Relaxed structures: CdSb

The amount of Al in CdSb was varied, by putting it in place of one Cd atom in cells of 32 and 16 atoms. In each cell the atoms and the lattice relaxed.

CdSb (Pbca), relaxed in revPBE+D3(BJ) (CP2K):
{"group": "Pbca", "cell": {"a": 6.449, "b": 8.3, "c": 8.47}, "sites": [["Cd", "8c", 0.0526, 0.6289, 0.8663], ["Sb", "8c", 0.1419, 0.0728, 0.1061]]}

Al substituting for Cd in CdSb (Pbca), 6.25% Al, relaxed in r2SCAN (VASP):
32
Lattice="-6.5197 8.318 -0.0183 -6.5418 -8.3351 0.0328 6.5211 -0.0178 8.6632" pbc="T T T"
Sb -5.66 -7.703 0.94
Sb -4.168 -3.534 0.946
Sb -5.694 0.74 0.941
Sb -4.219 4.682 0.876
Al -6.678 3.295 1.038
Cd -6.833 -5.123 1.131
Cd -9.621 -1.009 1.153
Cd -2.958 -0.994 1.183
Cd -3.533 -5.176 3.21
Cd 0.267 -1.033 3.167
Cd -6.265 -0.946 3.23
Cd -3.476 3.148 3.219
Sb -0.848 -3.659 3.342
Sb -7.442 -3.538 3.441
Sb -8.931 0.553 3.462
Sb -2.35 0.57 3.477
Sb -4.172 -0.658 5.25
Sb 2.331 -0.68 5.239
Sb -5.593 3.501 5.219
Sb 0.885 3.495 5.171
Cd -3.003 -3.228 5.464
Cd -0.293 0.932 5.518
Cd -6.869 0.996 5.524
Cd -2.919 5.107 5.535
Cd 0.317 5.208 7.369
Cd 0.302 -3.165 7.512
Cd 2.903 0.94 7.532
Cd -3.586 0.983 7.526
Sb -2.397 -4.846 7.751
Sb -0.949 -0.623 7.839
Sb -0.915 7.704 7.76
Sb -2.281 3.502 7.879

Al substituting for Cd in CdSb (Pbca), 6.25% Al, relaxed in PBEsol (VASP):
32
Lattice="-6.4244 8.2368 -0.0197 -6.4429 -8.2514 0.0341 6.4241 -0.0205 8.5778" pbc="T T T"
Sb -4.103 -3.484 0.948
Sb -4.157 4.645 0.868
Sb -5.576 -7.607 0.95
Sb -5.599 0.734 0.965
Al -6.62 3.249 1.049
Cd -6.717 -5.043 1.089
Cd -9.476 -1.008 1.142
Cd -2.921 -0.958 1.165
Cd -3.48 -5.128 3.17
Cd 0.281 -1.002 3.151
Cd -6.161 -0.936 3.211
Cd -3.443 3.123 3.178
Sb -0.847 -3.581 3.322
Sb -7.342 -3.485 3.371
Sb -8.786 0.557 3.408
Sb -2.313 0.582 3.441
Sb 0.867 3.447 5.114
Sb -4.118 -0.665 5.224
Sb 2.3 -0.69 5.208
Sb -5.514 3.446 5.178
Cd -2.958 -3.208 5.404
Cd -0.288 0.916 5.475
Cd -6.785 0.976 5.474
Cd -2.872 5.042 5.477
Cd 0.333 5.14 7.293
Cd 0.341 -3.11 7.416
Cd 2.848 0.923 7.464
Cd -3.548 0.959 7.467
Sb -2.345 -4.815 7.651
Sb -0.905 7.601 7.673
Sb -0.935 -0.628 7.755
Sb -2.256 3.445 7.776

Al substituting for Cd in CdSb (Pbca), 6.25% Al, relaxed in revPBE+D3(BJ) (CP2K):
32
Lattice="-6.4216 8.2483 -0.032 -6.4604 -8.2788 0.0476 6.4305 -0.0263 8.4921" pbc="T T T"
Sb -4.161 4.595 0.817
Sb -5.596 -7.654 1.018
Cd -6.749 -5.099 1.026
Sb -4.118 -3.509 0.955
Sb -5.665 0.744 0.996
Al -6.6 3.249 0.983
Cd -9.501 -1.107 1.133
Cd -2.955 -0.99 1.172
Cd -3.502 -5.241 3.116
Cd -3.441 3.063 3.121
Cd 0.268 -1.1 3.158
Cd -6.117 -0.993 3.225
Sb -0.826 -3.681 3.273
Sb -7.363 -3.505 3.291
Sb -8.798 0.483 3.383
Sb -2.297 0.547 3.43
Sb 0.888 3.464 5.016
Sb -5.468 3.398 5.135
Sb -4.119 -0.677 5.224
Sb 2.27 -0.718 5.18
Cd -2.877 -3.171 5.323
Cd -2.767 5.106 5.434
Cd -6.904 1.034 5.486
Cd -0.344 1.004 5.491
Cd 0.454 5.263 7.125
Cd 0.45 -3.017 7.278
Cd 2.733 0.977 7.392
Cd -3.657 1.069 7.403
Sb -2.337 -4.87 7.518
Sb -0.926 7.613 7.626
Sb -0.987 -0.647 7.697
Sb -2.21 3.457 7.695

Al substituting for Cd in CdSb (Pbca), 12.5% Al, relaxed in r2SCAN (VASP):
16
Lattice="6.4773 -0.0175 -0.0194 -0.0227 8.325 -0.0459 -0.0253 -0.0472 8.6662" pbc="T T T"
Sb 2.266 4.692 0.848
Sb 0.824 0.731 0.95
Al 6.3 3.268 0.995
Cd 3.411 7.303 1.139
Cd 3.001 3.101 3.163
Cd 0.213 7.341 3.17
Sb 5.597 4.672 3.261
Sb 4.103 0.517 3.485
Sb 0.903 3.466 5.132
Sb 2.254 7.603 5.223
Cd 3.605 5.107 5.496
Cd 6.092 0.971 5.566
Cd 0.366 5.268 7.285
Cd 2.835 0.944 7.52
Sb 4.204 3.432 7.793
Sb 5.461 7.666 7.78

Al substituting for Cd in CdSb (Pbca), 12.5% Al, relaxed in PBEsol (VASP):
16
Lattice="6.377 -0.017 -0.0162 -0.0219 8.2618 -0.0457 -0.0209 -0.0471 8.5724" pbc="T T T"
Sb 2.253 4.663 0.826
Sb 0.817 0.722 0.977
Al 6.196 3.249 0.972
Cd 3.35 7.248 1.142
Cd 2.948 3.068 3.097
Sb 5.505 4.659 3.219
Cd 0.216 7.291 3.162
Sb 4.046 0.52 3.454
Sb 0.907 3.43 5.08
Sb 2.208 7.534 5.205
Cd 3.555 5.063 5.407
Cd 5.988 0.974 5.536
Cd 0.385 5.235 7.196
Cd 2.774 0.94 7.46
Sb 4.159 3.391 7.649
Sb 5.366 7.595 7.702

Al substituting for Cd in CdSb (Pbca), 12.5% Al, relaxed in revPBE+D3(BJ) (CP2K):
16
Lattice="6.3661 -0.003 -0.0198 -0.0039 8.279 -0.0779 -0.0262 -0.0813 8.4657" pbc="T T T"
Sb 2.231 4.617 0.755
Al 6.184 3.256 0.86
Sb 0.736 0.736 1.037
Cd 3.292 7.191 1.139
Cd 2.985 2.991 2.985
Sb 5.538 4.616 3.097
Cd 0.252 7.222 3.152
Sb 4.071 0.472 3.433
Sb 0.965 3.389 4.969
Sb 2.213 7.555 5.161
Cd 3.664 5.154 5.288
Cd 5.88 1.078 5.592
Cd 0.516 5.344 6.968
Cd 2.663 1.006 7.429
Sb 4.192 3.372 7.463
Sb 5.307 7.559 7.616
